Relaxed structures: Co2PtAl4

In Co2PtAl4, a fraction x of the Co atoms was replaced by Rh. Every composition used one cell of 14 atoms with 4 of these sites, and the atoms and the lattice relaxed.

Co2PtAl4 (C2/m), relaxed in r2SCAN:
{"group": "C2/m", "cell": {"a": 7.074, "b": 4.078, "c": 6.929, "beta": 109.91}, "sites": [["Al", "4i", 0.1117, 0.5, 0.8358], ["Al", "4i", 0.1326, 0, 0.3981], ["Co", "4i", 0.2444, 0.5, 0.2333], ["Pt", "2a", 0, 0, 0]]}

Co2PtAl4 (C2/m), relaxed in PBEsol:
{"group": "C2/m", "cell": {"a": 7.069, "b": 4.075, "c": 6.917, "beta": 109.93}, "sites": [["Al", "4i", 0.1117, 0.5, 0.8357], ["Al", "4i", 0.1327, 0, 0.3983], ["Co", "4i", 0.2441, 0.5, 0.2327], ["Pt", "2a", 0, 0, 0]]}

Co2PtAl4 (C2/m), relaxed in r2SCAN+rVV10:
{"group": "C2/m", "cell": {"a": 7.06, "b": 4.07, "c": 6.913, "beta": 109.91}, "sites": [["Al", "4i", 0.1115, 0.5, 0.8353], ["Al", "4i", 0.1327, 0, 0.3982], ["Co", "4i", 0.2442, 0.5, 0.2329], ["Pt", "2a", 0, 0, 0]]}

Co2PtAl4 (C2/m), relaxed in HSE06:
{"group": "C2/m", "cell": {"a": 7.048, "b": 4.062, "c": 6.902, "beta": 109.93}, "sites": [["Al", "4i", 0.1113, 0.5, 0.8347], ["Al", "4i", 0.133, 0, 0.3989], ["Co", "4i", 0.2441, 0.5, 0.2321], ["Pt", "2a", 0, 0, 0]]}

Co3RhPt2Al8 (Cm), relaxed in PBEsol:
{"group": "Cm", "cell": {"a": 13.359, "b": 4.104, "c": 7.124, "beta": 100.2}, "sites": [["Al", "2a", 0.0781, 0, 0.6856], ["Al", "2a", 0.0798, 0.5, 0.1988], ["Al", "2a", 0.1998, 0.5, 0.5617], ["Al", "2a", 0.2014, 0, 0.0727], ["Al", "2a", 0.3013, 0, 0.4353], ["Al", "2a", 0.3055, 0.5, 0.934], ["Al", "2a", 0.4161, 0, 0.8052], ["Al", "2a", 0.418, 0.5, 0.3068], ["Co", "2a", 0.1168, 0, 0.3708], ["Co", "2a", 0.3835, 0.5, 0.6276], ["Co", "2a", 0.384, 0, 0.1282], ["Pt", "2a", 0.4982, 0, 0.4965], ["Pt", "2a", 0.4987, 0.5, 0.0031], ["Rh", "2a", 0.1187, 0.5, 0.8736]]}

Co3RhPt2Al8 (Cm), relaxed in r2SCAN+rVV10:
{"group": "Cm", "cell": {"a": 13.357, "b": 4.099, "c": 7.116, "beta": 100.19}, "sites": [["Al", "2a", 0.078, 0, 0.6856], ["Al", "2a", 0.08, 0.5, 0.1989], ["Al", "2a", 0.1998, 0.5, 0.5614], ["Al", "2a", 0.2015, 0, 0.0731], ["Al", "2a", 0.3014, 0, 0.4354], ["Al", "2a", 0.3056, 0.5, 0.9339], ["Al", "2a", 0.4159, 0, 0.805], ["Al", "2a", 0.4178, 0.5, 0.3069], ["Co", "2a", 0.1168, 0, 0.3708], ["Co", "2a", 0.3835, 0.5, 0.6277], ["Co", "2a", 0.3839, 0, 0.1281], ["Pt", "2a", 0.4982, 0, 0.4963], ["Pt", "2a", 0.4986, 0.5, 0.0033], ["Rh", "2a", 0.119, 0.5, 0.8737]]}

Co3RhPt2Al8 (Cm), relaxed in HSE06:
{"group": "Cm", "cell": {"a": 13.338, "b": 4.092, "c": 7.108, "beta": 100.16}, "sites": [["Al", "2a", 0.0782, 0, 0.6848], ["Al", "2a", 0.0803, 0.5, 0.1995], ["Al", "2a", 0.2003, 0.5, 0.5617], ["Al", "2a", 0.2019, 0, 0.0732], ["Al", "2a", 0.3012, 0, 0.4354], ["Al", "2a", 0.3054, 0.5, 0.9341], ["Al", "2a", 0.4151, 0, 0.8048], ["Al", "2a", 0.4176, 0.5, 0.3068], ["Co", "2a", 0.1164, 0, 0.3705], ["Co", "2a", 0.3839, 0.5, 0.6279], ["Co", "2a", 0.3844, 0, 0.1285], ["Pt", "2a", 0.4982, 0, 0.4963], ["Pt", "2a", 0.4984, 0.5, 0.0031], ["Rh", "2a", 0.1186, 0.5, 0.8735]]}

CoRhPtAl4 (C2/m), relaxed in PBEsol:
{"group": "C2/m", "cell": {"a": 13.479, "b": 4.135, "c": 7.175, "beta": 100.09}, "sites": [["Al", "4i", 0.0781, 0, 0.6859], ["Al", "4i", 0.0818, 0.5, 0.2002], ["Al", "4i", 0.1962, 0, 0.0725], ["Al", "4i", 0.1994, 0.5, 0.561], ["Co", "4i", 0.1166, 0, 0.3714], ["Pt", "2a", 0, 0, 0], ["Pt", "2d", 0, 0.5, 0.5], ["Rh", "4i", 0.1183, 0.5, 0.8732]]}

CoRhPtAl4 (C2/m), relaxed in r2SCAN+rVV10:
{"group": "C2/m", "cell": {"a": 13.48, "b": 4.131, "c": 7.168, "beta": 100.08}, "sites": [["Al", "4i", 0.078, 0, 0.6858], ["Al", "4i", 0.0819, 0.5, 0.2003], ["Al", "4i", 0.1962, 0, 0.0731], ["Al", "4i", 0.1994, 0.5, 0.5605], ["Co", "4i", 0.1166, 0, 0.3714], ["Pt", "2a", 0, 0, 0], ["Pt", "2d", 0, 0.5, 0.5], ["Rh", "4i", 0.1188, 0.5, 0.8735]]}

CoRhPtAl4 (C2/m), relaxed in HSE06:
{"group": "C2/m", "cell": {"a": 13.466, "b": 4.126, "c": 7.163, "beta": 100.02}, "sites": [["Al", "4i", 0.0781, 0, 0.6851], ["Al", "4i", 0.0827, 0.5, 0.2011], ["Al", "4i", 0.1965, 0, 0.0729], ["Al", "4i", 0.1998, 0.5, 0.561], ["Co", "4i", 0.1161, 0, 0.3711], ["Pt", "2a", 0, 0, 0], ["Pt", "2d", 0, 0.5, 0.5], ["Rh", "4i", 0.1182, 0.5, 0.8731]]}

CoRh3Pt2Al8 (Cm), relaxed in PBEsol:
{"group": "Cm", "cell": {"a": 13.61, "b": 4.161, "c": 7.226, "beta": 100.13}, "sites": [["Al", "2a", 0.0808, 0, 0.6865], ["Al", "2a", 0.0813, 0.5, 0.199], ["Al", "2a", 0.1952, 0.5, 0.5599], ["Al", "2a", 0.1957, 0, 0.071], ["Al", "2a", 0.2982, 0, 0.4335], ["Al", "2a", 0.3026, 0.5, 0.9337], ["Al", "2a", 0.4214, 0, 0.8073], ["Al", "2a", 0.4248, 0.5, 0.309], ["Co", "2a", 0.1163, 0, 0.3705], ["Pt", "2a", 0.0013, 0, 0.0039], ["Pt", "2a", 0.0018, 0.5, 0.4978], ["Rh", "2a", 0.1178, 0.5, 0.8733], ["Rh", "2a", 0.3813, 0, 0.1279], ["Rh", "2a", 0.3816, 0.5, 0.6267]]}

CoRh3Pt2Al8 (Cm), relaxed in r2SCAN+rVV10:
{"group": "Cm", "cell": {"a": 13.615, "b": 4.157, "c": 7.22, "beta": 100.12}, "sites": [["Al", "2a", 0.0807, 0, 0.6865], ["Al", "2a", 0.0814, 0.5, 0.199], ["Al", "2a", 0.1951, 0.5, 0.5596], ["Al", "2a", 0.1956, 0, 0.0714], ["Al", "2a", 0.2982, 0, 0.4336], ["Al", "2a", 0.3026, 0.5, 0.9336], ["Al", "2a", 0.4215, 0, 0.8073], ["Al", "2a", 0.4249, 0.5, 0.3091], ["Co", "2a", 0.1164, 0, 0.3705], ["Pt", "2a", 0.0013, 0, 0.0042], ["Pt", "2a", 0.002, 0.5, 0.4975], ["Rh", "2a", 0.1182, 0.5, 0.8734], ["Rh", "2a", 0.3809, 0, 0.1278], ["Rh", "2a", 0.3813, 0.5, 0.6267]]}

CoRh3Pt2Al8 (Cm), relaxed in HSE06:
{"group": "Cm", "cell": {"a": 13.611, "b": 4.153, "c": 7.217, "beta": 100.1}, "sites": [["Al", "2a", 0.0813, 0, 0.6859], ["Al", "2a", 0.082, 0.5, 0.1997], ["Al", "2a", 0.1954, 0.5, 0.5599], ["Al", "2a", 0.1958, 0, 0.0713], ["Al", "2a", 0.2976, 0, 0.4333], ["Al", "2a", 0.3021, 0.5, 0.9336], ["Al", "2a", 0.4209, 0, 0.8071], ["Al", "2a", 0.4249, 0.5, 0.3092], ["Co", "2a", 0.1158, 0, 0.3701], ["Pt", "2a", 0.0013, 0, 0.0043], ["Pt", "2a", 0.0022, 0.5, 0.4976], ["Rh", "2a", 0.1176, 0.5, 0.8732], ["Rh", "2a", 0.3813, 0, 0.128], ["Rh", "2a", 0.3818, 0.5, 0.6268]]}

Rh2PtAl4 (C2/m), relaxed in r2SCAN:
{"group": "C2/m", "cell": {"a": 7.285, "b": 4.194, "c": 7.2, "beta": 109.8}, "sites": [["Al", "4i", 0.1144, 0.5, 0.8444], ["Al", "4i", 0.131, 0, 0.3937], ["Pt", "2a", 0, 0, 0], ["Rh", "4i", 0.2458, 0.5, 0.2373]]}

Rh2PtAl4 (C2/m), relaxed in PBEsol:
{"group": "C2/m", "cell": {"a": 7.276, "b": 4.189, "c": 7.178, "beta": 109.84}, "sites": [["Al", "4i", 0.1142, 0.5, 0.8435], ["Al", "4i", 0.1311, 0, 0.3939], ["Pt", "2a", 0, 0, 0], ["Rh", "4i", 0.2455, 0.5, 0.2362]]}

Rh2PtAl4 (C2/m), relaxed in r2SCAN+rVV10:
{"group": "C2/m", "cell": {"a": 7.27, "b": 4.186, "c": 7.182, "beta": 109.8}, "sites": [["Al", "4i", 0.1142, 0.5, 0.8438], ["Al", "4i", 0.1311, 0, 0.3938], ["Pt", "2a", 0, 0, 0], ["Rh", "4i", 0.2457, 0.5, 0.2369]]}

Rh2PtAl4 (C2/m), relaxed in HSE06:
{"group": "C2/m", "cell": {"a": 7.268, "b": 4.184, "c": 7.184, "beta": 109.81}, "sites": [["Al", "4i", 0.1139, 0.5, 0.8431], ["Al", "4i", 0.1314, 0, 0.3945], ["Pt", "2a", 0, 0, 0], ["Rh", "4i", 0.2454, 0.5, 0.2358]]}
